Relaxed structures: InSe

In InSe, one In atom in 14 (site 2 of 2) was replaced by Li or W. All runs used one cell of 28 atoms, in which the atoms and the lattice relaxed.

InSe (R3m), relaxed in rVV10:
{"group": "R3m", "cell": {"a": 4.13, "c": 24.987}, "sites": [["In", "3a", 0, 0, 0.111], ["In", "3a", 0, 0, 0.9974], ["Se", "3a", 0, 0, 0.2799], ["Se", "3a", 0, 0, 0.4952]]}

Li substituting for In (site 2 of 2) in InSe (R3m), 1 in 14, relaxed in rVV10:
{"group": "R3", "cell": {"a": 10.981, "c": 24.499}, "sites": [["In", "3a", 0, 0, 0.719], ["In", "9b", 0.0452, 0.2365, 0.4907], ["In", "9b", 0.0456, 0.2333, 0.3755], ["In", "9b", 0.1413, 0.7099, 0.7096], ["In", "9b", 0.1423, 0.7142, 0.8251], ["Li", "3a", 0, 0, 0.867], ["Se", "3a", 0, 0, 0.2083], ["Se", "3a", 0, 0, 0.99], ["Se", "9b", 0.0471, 0.2349, 0.6626], ["Se", "9b", 0.0472, 0.2443, 0.8719], ["Se", "9b", 0.1419, 0.7112, 0.2087], ["Se", "9b", 0.1423, 0.7138, 0.9895]]}

W substituting for In (site 2 of 2) in InSe (R3m), 1 in 14, spin-polarized, relaxed in rVV10:
{"group": "R3", "cell": {"a": 10.911, "c": 24.906}, "sites": [["In", "3a", 0, 0, 0.7327], ["In", "9b", 0.0483, 0.2378, 0.3747], ["In", "9b", 0.0491, 0.2307, 0.4886], ["In", "9b", 0.1416, 0.7063, 0.8228], ["In", "9b", 0.1435, 0.7156, 0.7087], ["Se", "3a", 0, 0, 0.2115], ["Se", "3a", 0, 0, 0.9901], ["Se", "9b", 0.0438, 0.2224, 0.6657], ["Se", "9b", 0.0452, 0.2333, 0.8739], ["Se", "9b", 0.143, 0.7162, 0.9904], ["Se", "9b", 0.1448, 0.7167, 0.21], ["W", "3a", 0, 0, 0.846]]}
